Relaxed structures: TiPdNi4

In TiPdNi4, one Pd atom in 4 was replaced by Fe, In or Au. All runs used one cell of 24 atoms, in which the atoms and the lattice relaxed.

TiPdNi4 (F-43m), relaxed in vdW-DF3-opt1 (Quantum ESPRESSO):
{"group": "F-43m", "cell": {"a": 6.579}, "sites": [["Ni", "16e", 0.1248, 0.1248, 0.3752], ["Pd", "4d", 0.25, 0.25, 0.75], ["Ti", "4a", 0, 0, 0]]}

TiPdNi4 (F-43m), relaxed in HSE06 (our DFT code):
{"group": "F-43m", "cell": {"a": 6.587}, "sites": [["Ni", "16e", 0.1248, 0.1248, 0.3752], ["Pd", "4d", 0.25, 0.25, 0.75], ["Ti", "4a", 0, 0, 0]]}

TiPdNi4 (F-43m), relaxed in HSE12s (our DFT code):
{"group": "F-43m", "cell": {"a": 6.567}, "sites": [["Ni", "16e", 0.1248, 0.1248, 0.3752], ["Pd", "4d", 0.25, 0.25, 0.75], ["Ti", "4a", 0, 0, 0]]}

Fe substituting for Pd in TiPdNi4 (F-43m), 1 in 4, spin-polarized, relaxed in r2SCAN (our DFT code):
{"group": "P-43m", "cell": {"a": 6.593}, "sites": [["Fe", "1b", 0.5, 0.5, 0.5], ["Ni", "4e", 0.1261, 0.1261, 0.1261], ["Ni", "12i", 0.1297, 0.3771, 0.3771], ["Pd", "3d", 0, 0, 0.5], ["Ti", "4e", 0.2444, 0.2444, 0.7556]]}

Fe substituting for Pd in TiPdNi4 (F-43m), 1 in 4, spin-polarized, relaxed in PBEsol (our DFT code):
{"group": "P-43m", "cell": {"a": 6.558}, "sites": [["Fe", "1b", 0.5, 0.5, 0.5], ["Ni", "4e", 0.126, 0.126, 0.126], ["Ni", "12i", 0.129, 0.3768, 0.3768], ["Pd", "3d", 0, 0, 0.5], ["Ti", "4e", 0.2462, 0.2462, 0.7538]]}

Fe substituting for Pd in TiPdNi4 (F-43m), 1 in 4, spin-polarized, relaxed in HSE06 (our DFT code) (doubtful):
{"group": "P-43m", "cell": {"a": 6.633}, "sites": [["Fe", "1b", 0.5, 0.5, 0.5], ["Ni", "4e", 0.1262, 0.1262, 0.1262], ["Ni", "12i", 0.1317, 0.3764, 0.3764], ["Pd", "3d", 0, 0, 0.5], ["Ti", "4e", 0.2403, 0.2403, 0.7597]]}

In substituting for Pd in TiPdNi4 (F-43m), 1 in 4, relaxed in r2SCAN (our DFT code):
{"group": "P-43m", "cell": {"a": 6.625}, "sites": [["In", "1b", 0.5, 0.5, 0.5], ["Ni", "4e", 0.1255, 0.1255, 0.1255], ["Ni", "12i", 0.1248, 0.3747, 0.3747], ["Pd", "3d", 0, 0, 0.5], ["Ti", "4e", 0.2401, 0.2401, 0.7599]]}

In substituting for Pd in TiPdNi4 (F-43m), 1 in 4, relaxed in PBEsol (our DFT code):
{"group": "P-43m", "cell": {"a": 6.601}, "sites": [["In", "1b", 0.5, 0.5, 0.5], ["Ni", "4e", 0.1254, 0.1254, 0.1254], ["Ni", "12i", 0.1244, 0.3746, 0.3746], ["Pd", "3d", 0, 0, 0.5], ["Ti", "4e", 0.2401, 0.2401, 0.7599]]}

In substituting for Pd in TiPdNi4 (F-43m), 1 in 4, relaxed in HSE06 (our DFT code):
{"group": "P-43m", "cell": {"a": 6.62}, "sites": [["In", "1b", 0.5, 0.5, 0.5], ["Ni", "4e", 0.1257, 0.1257, 0.1257], ["Ni", "12i", 0.1256, 0.3753, 0.3753], ["Pd", "3d", 0, 0, 0.5], ["Ti", "4e", 0.2382, 0.2382, 0.7618]]}

In substituting for Pd in TiPdNi4 (F-43m), 1 in 4, relaxed in HSE12s (our DFT code):
{"group": "P-43m", "cell": {"a": 6.601}, "sites": [["In", "1b", 0.5, 0.5, 0.5], ["Ni", "4e", 0.126, 0.126, 0.126], ["Ni", "12i", 0.1263, 0.3759, 0.3759], ["Pd", "3d", 0, 0, 0.5], ["Ti", "4e", 0.2371, 0.2371, 0.7629]]}

Au substituting for Pd in TiPdNi4 (F-43m), 1 in 4, relaxed in r2SCAN (our DFT code):
{"group": "P-43m", "cell": {"a": 6.605}, "sites": [["Au", "1b", 0.5, 0.5, 0.5], ["Ni", "4e", 0.1251, 0.1251, 0.1251], ["Ni", "12i", 0.1241, 0.3742, 0.3742], ["Pd", "3d", 0, 0, 0.5], ["Ti", "4e", 0.2468, 0.2468, 0.7532]]}

Au substituting for Pd in TiPdNi4 (F-43m), 1 in 4, relaxed in PBEsol (our DFT code):
{"group": "P-43m", "cell": {"a": 6.582}, "sites": [["Au", "1b", 0.5, 0.5, 0.5], ["Ni", "4e", 0.125, 0.125, 0.125], ["Ni", "12i", 0.1241, 0.3742, 0.3742], ["Pd", "3d", 0, 0, 0.5], ["Ti", "4e", 0.2468, 0.2468, 0.7532]]}

Au substituting for Pd in TiPdNi4 (F-43m), 1 in 4, relaxed in vdW-DF3-opt1 (Quantum ESPRESSO):
{"group": "P-43m", "cell": {"a": 6.593}, "sites": [["Au", "1b", 0.5, 0.5, 0.5], ["Ni", "4e", 0.125, 0.125, 0.125], ["Ni", "12i", 0.124, 0.3743, 0.3743], ["Pd", "3d", 0, 0, 0.5], ["Ti", "4e", 0.2467, 0.2467, 0.7533]]}

Au substituting for Pd in TiPdNi4 (F-43m), 1 in 4, relaxed in HSE06 (our DFT code):
{"group": "P-43m", "cell": {"a": 6.6}, "sites": [["Au", "1b", 0.5, 0.5, 0.5], ["Ni", "4e", 0.1251, 0.1251, 0.1251], ["Ni", "12i", 0.1244, 0.3744, 0.3744], ["Pd", "3d", 0, 0, 0.5], ["Ti", "4e", 0.246, 0.246, 0.754]]}

Au substituting for Pd in TiPdNi4 (F-43m), 1 in 4, relaxed in HSE12s (our DFT code):
{"group": "P-43m", "cell": {"a": 6.58}, "sites": [["Au", "1b", 0.5, 0.5, 0.5], ["Ni", "4e", 0.1251, 0.1251, 0.1251], ["Ni", "12i", 0.1244, 0.3744, 0.3744], ["Pd", "3d", 0, 0, 0.5], ["Ti", "4e", 0.2457, 0.2457, 0.7543]]}
